Relaxed structures: TaRh3

Films of TaRh3 with (0001) faces were cut to different thicknesses. Each has the bulk's composition, and bare surfaces. The in-plane lattice was held at the bulk's, and all atoms relaxed.

TaRh3 (P63/mmc), relaxed in r2SCAN+SOC:
{"group": "P6_3/mmc", "cell": {"a": 5.498, "c": 4.408}, "sites": [["Rh", "6h", 0.1645, 0.3289, 0.25], ["Ta", "2d", "1/3", "2/3", 0.75]]}

The (0001) surface of TaRh3 (P63/mmc), 4.4 Å film, relaxed in r2SCAN:
8
Lattice="5.4978 0 0 -2.7489 4.7612 0 0 0 15.1954" pbc="T T F"
Rh 1.395 0.806 6.517
Rh 4.103 0.806 6.517
Rh 2.749 3.15 6.517
Ta 0 3.174 6.698
Ta 2.749 1.587 8.498
Rh 0 1.611 8.678
Rh -1.354 3.956 8.678
Rh 1.354 3.956 8.678

The (0001) surface of TaRh3 (P63/mmc), 4.4 Å film, relaxed in PBEsol:
8
Lattice="5.4707 0 0 -2.7353 4.7378 0 0 0 15.1954" pbc="T T F"
Rh 1.39 0.803 6.529
Rh 4.081 0.803 6.529
Rh 2.735 3.133 6.529
Ta 0 3.159 6.671
Ta 2.735 1.579 8.524
Rh 0 1.605 8.667
Rh -1.345 3.935 8.667
Rh 1.345 3.935 8.667

The (0001) surface of TaRh3 (P63/mmc), 4.4 Å film, relaxed in r2SCAN+SOC:
8
Lattice="5.4981 0 0 -2.7491 4.7615 0 0 0 15.1954" pbc="T T F"
Rh 1.394 0.805 6.516
Rh 4.104 0.805 6.516
Rh 2.749 3.152 6.516
Ta 0 3.174 6.699
Ta 2.749 1.587 8.496
Rh 0 1.61 8.68
Rh -1.355 3.957 8.68
Rh 1.355 3.957 8.68

The (0001) surface of TaRh3 (P63/mmc), 6.6 Å film, relaxed in r2SCAN:
12
Lattice="5.4978 0 0 -2.7489 4.7612 0 0 0 17.3908" pbc="T T F"
Rh 1.409 0.813 6.518
Rh 4.089 0.813 6.518
Rh 2.749 3.135 6.518
Ta 0 3.174 6.652
Rh 0 1.545 8.695
Ta 2.749 1.587 8.695
Rh -1.411 3.989 8.695
Rh 1.411 3.989 8.695
Ta 0 3.174 10.738
Rh 1.409 0.813 10.873
Rh 4.089 0.813 10.873
Rh 2.749 3.135 10.873

The (0001) surface of TaRh3 (P63/mmc), 6.6 Å film, relaxed in PBEsol:
12
Lattice="5.4707 0 0 -2.7353 4.7378 0 0 0 17.3908" pbc="T T F"
Rh 1.399 0.808 6.53
Rh 4.071 0.808 6.53
Rh 2.735 3.122 6.53
Ta 0 3.159 6.647
Rh 0 1.539 8.695
Ta 2.735 1.579 8.695
Rh -1.403 3.968 8.695
Rh 1.403 3.968 8.695
Ta 0 3.159 10.743
Rh 1.399 0.808 10.861
Rh 4.071 0.808 10.861
Rh 2.735 3.122 10.861

The (0001) surface of TaRh3 (P63/mmc), 6.6 Å film, relaxed in r2SCAN+SOC:
12
Lattice="5.4981 0 0 -2.7491 4.7615 0 0 0 17.3908" pbc="T T F"
Rh 1.409 0.813 6.518
Rh 4.09 0.813 6.518
Rh 2.749 3.135 6.518
Ta 0 3.174 6.652
Rh 0 1.546 8.695
Ta 2.749 1.587 8.695
Rh -1.41 3.989 8.695
Rh 1.41 3.989 8.695
Ta 0 3.174 10.739
Rh 1.409 0.813 10.873
Rh 4.09 0.813 10.873
Rh 2.749 3.135 10.873

The (0001) surface of TaRh3 (P63/mmc), 8.8 Å film, relaxed in r2SCAN:
16
Lattice="5.4978 0 0 -2.7489 4.7612 0 0 0 19.5862" pbc="T T F"
Rh 1.397 0.806 6.508
Rh 4.101 0.806 6.508
Rh 2.749 3.148 6.508
Ta 0 3.174 6.653
Ta 2.749 1.587 8.645
Rh 0 1.559 8.684
Rh -1.398 3.982 8.684
Rh 1.398 3.982 8.684
Rh 1.351 0.78 10.902
Rh 4.147 0.78 10.902
Ta 0 3.174 10.941
Rh 2.749 3.202 10.902
Ta 2.749 1.587 12.933
Rh 0 1.613 13.078
Rh -1.352 3.955 13.078
Rh 1.352 3.955 13.078

The (0001) surface of TaRh3 (P63/mmc), 8.8 Å film, relaxed in PBEsol:
16
Lattice="5.4707 0 0 -2.7353 4.7378 0 0 0 19.5862" pbc="T T F"
Rh 1.388 0.802 6.525
Rh 4.082 0.802 6.525
Rh 2.735 3.135 6.525
Ta 0 3.159 6.652
Rh 0 1.551 8.69
Ta 2.735 1.579 8.657
Rh -1.392 3.962 8.69
Rh 1.392 3.962 8.69
Rh 1.343 0.775 10.896
Rh 4.128 0.775 10.896
Ta 0 3.159 10.929
Rh 2.735 3.187 10.896
Ta 2.735 1.579 12.934
Rh 0 1.603 13.061
Rh -1.347 3.936 13.061
Rh 1.347 3.936 13.061

The (0001) surface of TaRh3 (P63/mmc), 8.8 Å film, relaxed in r2SCAN+SOC:
16
Lattice="5.4981 0 0 -2.7491 4.7615 0 0 0 19.5862" pbc="T T F"
Rh 1.396 0.806 6.508
Rh 4.102 0.806 6.508
Rh 2.749 3.149 6.508
Ta 0 3.174 6.654
Ta 2.749 1.587 8.646
Rh 0 1.56 8.684
Rh -1.398 3.981 8.684
Rh 1.398 3.981 8.684
Rh 1.351 0.78 10.902
Rh 4.147 0.78 10.902
Ta 0 3.174 10.94
Rh 2.749 3.201 10.902
Ta 2.749 1.587 12.932
Rh 0 1.612 13.078
Rh -1.353 3.955 13.078
Rh 1.353 3.955 13.078

The (0001) surface of TaRh3 (P63/mmc), 11.0 Å film, relaxed in r2SCAN:
20
Lattice="5.4978 0 0 -2.7489 4.7612 0 0 0 21.7816" pbc="T T F"
Rh 1.397 0.807 6.509
Rh 4.1 0.807 6.509
Rh 2.749 3.148 6.509
Ta 0 3.174 6.665
Ta 2.749 1.587 8.647
Rh 0 1.552 8.685
Rh -1.405 3.985 8.685
Rh 1.405 3.985 8.685
Rh 1.366 0.789 10.891
Rh 4.131 0.789 10.891
Ta 0 3.174 10.891
Rh 2.749 3.183 10.891
Rh 0 1.552 13.097
Ta 2.749 1.587 13.135
Rh -1.405 3.985 13.097
Rh 1.405 3.985 13.097
Ta 0 3.174 15.116
Rh 1.397 0.807 15.273
Rh 4.1 0.807 15.273
Rh 2.749 3.148 15.273

The (0001) surface of TaRh3 (P63/mmc), 11.0 Å film, relaxed in PBEsol:
20
Lattice="5.4707 0 0 -2.7353 4.7378 0 0 0 21.7816" pbc="T T F"
Rh 1.39 0.802 6.53
Rh 4.081 0.802 6.53
Rh 2.735 3.133 6.53
Ta 0 3.159 6.666
Rh 0 1.545 8.694
Ta 2.735 1.579 8.661
Rh -1.397 3.965 8.694
Rh 1.397 3.965 8.694
Rh 1.357 0.783 10.891
Rh 4.114 0.783 10.891
Ta 0 3.159 10.891
Rh 2.735 3.171 10.891
Rh 0 1.545 13.087
Ta 2.735 1.579 13.121
Rh -1.397 3.965 13.087
Rh 1.397 3.965 13.087
Ta 0 3.159 15.116
Rh 1.39 0.802 15.252
Rh 4.081 0.802 15.252
Rh 2.735 3.133 15.252

The (0001) surface of TaRh3 (P63/mmc), 11.0 Å film, relaxed in r2SCAN+SOC:
20
Lattice="5.4981 0 0 -2.7491 4.7615 0 0 0 21.7816" pbc="T T F"
Rh 1.397 0.807 6.509
Rh 4.101 0.807 6.509
Rh 2.749 3.148 6.509
Ta 0 3.174 6.664
Ta 2.749 1.587 8.648
Rh 0 1.553 8.685
Rh -1.404 3.985 8.685
Rh 1.404 3.985 8.685
Rh 1.367 0.789 10.891
Rh 4.131 0.789 10.891
Ta 0 3.174 10.891
Rh 2.749 3.183 10.891
Rh 0 1.553 13.097
Ta 2.749 1.587 13.133
Rh -1.404 3.985 13.097
Rh 1.404 3.985 13.097
Ta 0 3.174 15.117
Rh 1.397 0.807 15.273
Rh 4.101 0.807 15.273
Rh 2.749 3.148 15.273
